Relaxed structures: Hf2NbTi2C5

One point defect at a time was put into Hf2NbTi2C5: Ti vacancy; Ti-on-Nb antisite. The perfect cell has 40 atoms. Its lattice was held, and the atoms relaxed.

A neutral Ti vacancy in Hf2NbTi2C5 (R-3m), 40-atom cell, relaxed in r2SCAN:
{"group": "R3m", "cell": {"a": 6.359, "c": 38.761}, "sites": [["C", "3a", 0, 0, 0.0964], ["C", "3a", 0, 0, 0.2997], ["C", "3a", 0, 0, 0.5005], ["C", "3a", 0, 0, 0.6992], ["C", "3a", 0, 0, 0.9039], ["C", "9b", 0.001, 0.5005, 0.4998], ["C", "9b", 0.0142, 0.5071, 0.9027], ["C", "9b", 0.1669, 0.3338, 0.4299], ["C", "9b", 0.1673, 0.3346, 0.0333], ["C", "9b", 0.1702, 0.3404, 0.6355], ["Hf", "3a", 0, 0, 0.2006], ["Hf", "3a", 0, 0, 0.7988], ["Hf", "9b", 0.0033, 0.5016, 0.2031], ["Hf", "9b", 0.1671, 0.3343, 0.132], ["Nb", "3a", 0, 0, 0.9995], ["Nb", "9b", 0.1694, 0.3388, 0.3319], ["Ti", "3a", 0, 0, 0.3979], ["Ti", "9b", 0.167, 0.334, 0.7317], ["Ti", "9b", 0.1696, 0.3393, 0.934]]}

A neutral Ti vacancy in Hf2NbTi2C5 (R-3m), 40-atom cell, relaxed in PBEsol:
{"group": "R3m", "cell": {"a": 6.312, "c": 38.456}, "sites": [["C", "3a", 0, 0, 0.0963], ["C", "3a", 0, 0, 0.2997], ["C", "3a", 0, 0, 0.5005], ["C", "3a", 0, 0, 0.6993], ["C", "3a", 0, 0, 0.9041], ["C", "9b", 0.0008, 0.5004, 0.4999], ["C", "9b", 0.0126, 0.5063, 0.9032], ["C", "9b", 0.1669, 0.3337, 0.4297], ["C", "9b", 0.167, 0.334, 0.0332], ["C", "9b", 0.1695, 0.3391, 0.6349], ["Hf", "3a", 0, 0, 0.2008], ["Hf", "3a", 0, 0, 0.7986], ["Hf", "9b", 0.0027, 0.5014, 0.2031], ["Hf", "9b", 0.1671, 0.3343, 0.1318], ["Nb", "3a", 0, 0, 0.9998], ["Nb", "9b", 0.1689, 0.3377, 0.332], ["Ti", "3a", 0, 0, 0.3978], ["Ti", "9b", 0.1668, 0.3337, 0.7316], ["Ti", "9b", 0.1688, 0.3376, 0.9345]]}

A neutral Ti-on-Nb antisite in Hf2NbTi2C5 (R-3m), 40-atom cell, relaxed in r2SCAN:
{"group": "R-3m", "cell": {"a": 6.359, "c": 38.761}, "sites": [["C", "3b", 0, 0, 0.5], ["C", "6c", 0, 0, 0.0964], ["C", "6c", 0, 0, 0.3004], ["C", "9d", 0, 0.5, 0.5], ["C", "18h", 0.0006, 0.5003, 0.0964], ["C", "18h", 0.0022, 0.5011, 0.6993], ["Hf", "6c", 0, 0, 0.2018], ["Hf", "18h", 0.0001, 0.5001, 0.7983], ["Nb", "9e", 0, 0.5, 0], ["Ti", "3a", 0, 0, 0], ["Ti", "6c", 0, 0, 0.3986], ["Ti", "18h", 0.0013, 0.5006, 0.6019]]}

A neutral Ti-on-Nb antisite in Hf2NbTi2C5 (R-3m), 40-atom cell, relaxed in PBEsol:
{"group": "R-3m", "cell": {"a": 6.312, "c": 38.456}, "sites": [["C", "3b", 0, 0, 0.5], ["C", "6c", 0, 0, 0.0962], ["C", "6c", 0, 0, 0.3004], ["C", "9d", 0, 0.5, 0.5], ["C", "18h", 0.0006, 0.5003, 0.0962], ["C", "18h", 0.0026, 0.5013, 0.6993], ["Hf", "6c", 0, 0, 0.2019], ["Hf", "18h", 0.0001, 0.5, 0.7982], ["Nb", "9e", 0, 0.5, 0], ["Ti", "3a", 0, 0, 0], ["Ti", "6c", 0, 0, 0.3984], ["Ti", "18h", 0.0011, 0.5005, 0.602]]}
